Relaxed structures: TaW3Mo2N6

Biaxial strain was applied to TaW3Mo2N6 in the (0001) plane. Positive strain is tensile. The atoms and the rest of the lattice relaxed, so that the only stress is the imposed one.

TaW3Mo2N6 (P3m1), relaxed in r2SCAN (VASP):
{"group": "P3m1", "cell": {"a": 2.879, "c": 17.255}, "sites": [["Mo", "1a", 0, 0, 0.167], ["Mo", "1a", 0, 0, 0.4992], ["N", "1b", "1/3", "2/3", 0.0801], ["N", "1b", "1/3", "2/3", 0.254], ["N", "1b", "1/3", "2/3", 0.4143], ["N", "1b", "1/3", "2/3", 0.5834], ["N", "1b", "1/3", "2/3", 0.7515], ["N", "1b", "1/3", "2/3", 0.9163], ["Ta", "1a", 0, 0, 0.666], ["W", "1a", 0, 0, 0.0008], ["W", "1a", 0, 0, 0.3335], ["W", "1a", 0, 0, 0.834]]}

TaW3Mo2N6 (P3m1), relaxed in PBEsol (VASP):
{"group": "P3m1", "cell": {"a": 2.864, "c": 17.143}, "sites": [["Mo", "1a", 0, 0, 0.1671], ["Mo", "1a", 0, 0, 0.4989], ["N", "1b", "1/3", "2/3", 0.0814], ["N", "1b", "1/3", "2/3", 0.2531], ["N", "1b", "1/3", "2/3", 0.4147], ["N", "1b", "1/3", "2/3", 0.5827], ["N", "1b", "1/3", "2/3", 0.7514], ["N", "1b", "1/3", "2/3", 0.9164], ["Ta", "1a", 0, 0, 0.6658], ["W", "1a", 0, 0, 0.0011], ["W", "1a", 0, 0, "1/3"], ["W", "1a", 0, 0, 0.8341]]}

TaW3Mo2N6 (P3m1), -1.6% biaxial strain in the (0001) plane, relaxed in r2SCAN (VASP):
{"group": "P3m1", "cell": {"a": 2.833, "c": 17.44}, "sites": [["Mo", "1a", 0, 0, 0.167], ["Mo", "1a", 0, 0, 0.4995], ["N", "1b", "1/3", "2/3", 0.08], ["N", "1b", "1/3", "2/3", 0.2542], ["N", "1b", "1/3", "2/3", 0.4144], ["N", "1b", "1/3", "2/3", 0.5834], ["N", "1b", "1/3", "2/3", 0.7515], ["N", "1b", "1/3", "2/3", 0.9162], ["Ta", "1a", 0, 0, 0.666], ["W", "1a", 0, 0, 0.0005], ["W", "1a", 0, 0, 0.3337], ["W", "1a", 0, 0, 0.8336]]}

TaW3Mo2N6 (P3m1), -1.6% biaxial strain in the (0001) plane, relaxed in PBEsol (VASP):
{"group": "P3m1", "cell": {"a": 2.818, "c": 17.324}, "sites": [["Mo", "1a", 0, 0, 0.1672], ["Mo", "1a", 0, 0, 0.4993], ["N", "1b", "1/3", "2/3", 0.0815], ["N", "1b", "1/3", "2/3", 0.253], ["N", "1b", "1/3", "2/3", 0.415], ["N", "1b", "1/3", "2/3", 0.5827], ["N", "1b", "1/3", "2/3", 0.7512], ["N", "1b", "1/3", "2/3", 0.9162], ["Ta", "1a", 0, 0, 0.6658], ["W", "1a", 0, 0, 0.0009], ["W", "1a", 0, 0, 0.3335], ["W", "1a", 0, 0, 0.8337]]}

TaW3Mo2N6 (P3m1), -0.8% biaxial strain in the (0001) plane, relaxed in r2SCAN (VASP):
{"group": "P3m1", "cell": {"a": 2.856, "c": 17.352}, "sites": [["Mo", "1a", 0, 0, 0.167], ["Mo", "1a", 0, 0, 0.4994], ["N", "1b", "1/3", "2/3", 0.0801], ["N", "1b", "1/3", "2/3", 0.2541], ["N", "1b", "1/3", "2/3", 0.4143], ["N", "1b", "1/3", "2/3", 0.5834], ["N", "1b", "1/3", "2/3", 0.7515], ["N", "1b", "1/3", "2/3", 0.9162], ["Ta", "1a", 0, 0, 0.666], ["W", "1a", 0, 0, 0.0006], ["W", "1a", 0, 0, 0.3336], ["W", "1a", 0, 0, 0.8338]]}

TaW3Mo2N6 (P3m1), -0.8% biaxial strain in the (0001) plane, relaxed in PBEsol (VASP):
{"group": "P3m1", "cell": {"a": 2.841, "c": 17.233}, "sites": [["Mo", "1a", 0, 0, 0.1672], ["Mo", "1a", 0, 0, 0.4991], ["N", "1b", "1/3", "2/3", 0.0814], ["N", "1b", "1/3", "2/3", 0.2531], ["N", "1b", "1/3", "2/3", 0.4148], ["N", "1b", "1/3", "2/3", 0.5827], ["N", "1b", "1/3", "2/3", 0.7513], ["N", "1b", "1/3", "2/3", 0.9163], ["Ta", "1a", 0, 0, 0.6658], ["W", "1a", 0, 0, 0.001], ["W", "1a", 0, 0, 0.3334], ["W", "1a", 0, 0, 0.8339]]}

TaW3Mo2N6 (P3m1), +0.8% biaxial strain in the (0001) plane, relaxed in r2SCAN (VASP):
{"group": "P3m1", "cell": {"a": 2.902, "c": 17.16}, "sites": [["Mo", "1a", 0, 0, 0.1669], ["Mo", "1a", 0, 0, 0.499], ["N", "1b", "1/3", "2/3", 0.08], ["N", "1b", "1/3", "2/3", 0.2539], ["N", "1b", "1/3", "2/3", 0.4143], ["N", "1b", "1/3", "2/3", 0.5834], ["N", "1b", "1/3", "2/3", 0.7517], ["N", "1b", "1/3", "2/3", 0.9163], ["Ta", "1a", 0, 0, 0.666], ["W", "1a", 0, 0, 0.0008], ["W", "1a", 0, 0, 0.3335], ["W", "1a", 0, 0, 0.8342]]}

TaW3Mo2N6 (P3m1), +0.8% biaxial strain in the (0001) plane, relaxed in PBEsol (VASP):
{"group": "P3m1", "cell": {"a": 2.886, "c": 17.054}, "sites": [["Mo", "1a", 0, 0, 0.167], ["Mo", "1a", 0, 0, 0.4988], ["N", "1b", "1/3", "2/3", 0.0812], ["N", "1b", "1/3", "2/3", 0.2531], ["N", "1b", "1/3", "2/3", 0.4148], ["N", "1b", "1/3", "2/3", 0.5827], ["N", "1b", "1/3", "2/3", 0.7515], ["N", "1b", "1/3", "2/3", 0.9165], ["Ta", "1a", 0, 0, 0.6658], ["W", "1a", 0, 0, 0.0011], ["W", "1a", 0, 0, 0.3333], ["W", "1a", 0, 0, 0.8342]]}

TaW3Mo2N6 (P3m1), +1.6% biaxial strain in the (0001) plane, relaxed in r2SCAN (VASP):
{"group": "P3m1", "cell": {"a": 2.925, "c": 17.073}, "sites": [["Mo", "1a", 0, 0, 0.1668], ["Mo", "1a", 0, 0, 0.4988], ["N", "1b", "1/3", "2/3", 0.08], ["N", "1b", "1/3", "2/3", 0.2539], ["N", "1b", "1/3", "2/3", 0.4144], ["N", "1b", "1/3", "2/3", 0.5835], ["N", "1b", "1/3", "2/3", 0.7518], ["N", "1b", "1/3", "2/3", 0.9163], ["Ta", "1a", 0, 0, 0.666], ["W", "1a", 0, 0, 0.0008], ["W", "1a", 0, 0, 0.3334], ["W", "1a", 0, 0, 0.8344]]}

TaW3Mo2N6 (P3m1), +1.6% biaxial strain in the (0001) plane, relaxed in PBEsol (VASP):
{"group": "P3m1", "cell": {"a": 2.909, "c": 16.967}, "sites": [["Mo", "1a", 0, 0, 0.1669], ["Mo", "1a", 0, 0, 0.4986], ["N", "1b", "1/3", "2/3", 0.0811], ["N", "1b", "1/3", "2/3", 0.2531], ["N", "1b", "1/3", "2/3", 0.4149], ["N", "1b", "1/3", "2/3", 0.5828], ["N", "1b", "1/3", "2/3", 0.7516], ["N", "1b", "1/3", "2/3", 0.9164], ["Ta", "1a", 0, 0, 0.6658], ["W", "1a", 0, 0, 0.0011], ["W", "1a", 0, 0, 0.3333], ["W", "1a", 0, 0, 0.8344]]}

TaW3Mo2N6 (P3m1), +1.6% biaxial strain in the (0001) plane, other dimensions held, relaxed in r2SCAN (VASP):
{"group": "P3m1", "cell": {"a": 2.925, "c": 17.253}, "sites": [["Mo", "1a", 0, 0, 0.1669], ["Mo", "1a", 0, 0, 0.499], ["N", "1b", "1/3", "2/3", 0.0793], ["N", "1b", "1/3", "2/3", 0.2545], ["N", "1b", "1/3", "2/3", 0.4142], ["N", "1b", "1/3", "2/3", 0.5837], ["N", "1b", "1/3", "2/3", 0.7518], ["N", "1b", "1/3", "2/3", 0.9161], ["Ta", "1a", 0, 0, 0.666], ["W", "1a", 0, 0, 0.0007], ["W", "1a", 0, 0, 0.3336], ["W", "1a", 0, 0, 0.8342]]}

TaW3Mo2N6 (P3m1), +1.6% biaxial strain in the (0001) plane, other dimensions held, relaxed in PBEsol (VASP):
{"group": "P3m1", "cell": {"a": 2.909, "c": 17.143}, "sites": [["Mo", "1a", 0, 0, 0.167], ["Mo", "1a", 0, 0, 0.4988], ["N", "1b", "1/3", "2/3", 0.0807], ["N", "1b", "1/3", "2/3", 0.2535], ["N", "1b", "1/3", "2/3", 0.4146], ["N", "1b", "1/3", "2/3", 0.583], ["N", "1b", "1/3", "2/3", 0.7516], ["N", "1b", "1/3", "2/3", 0.9163], ["Ta", "1a", 0, 0, 0.6659], ["W", "1a", 0, 0, 0.001], ["W", "1a", 0, 0, 0.3334], ["W", "1a", 0, 0, 0.8343]]}
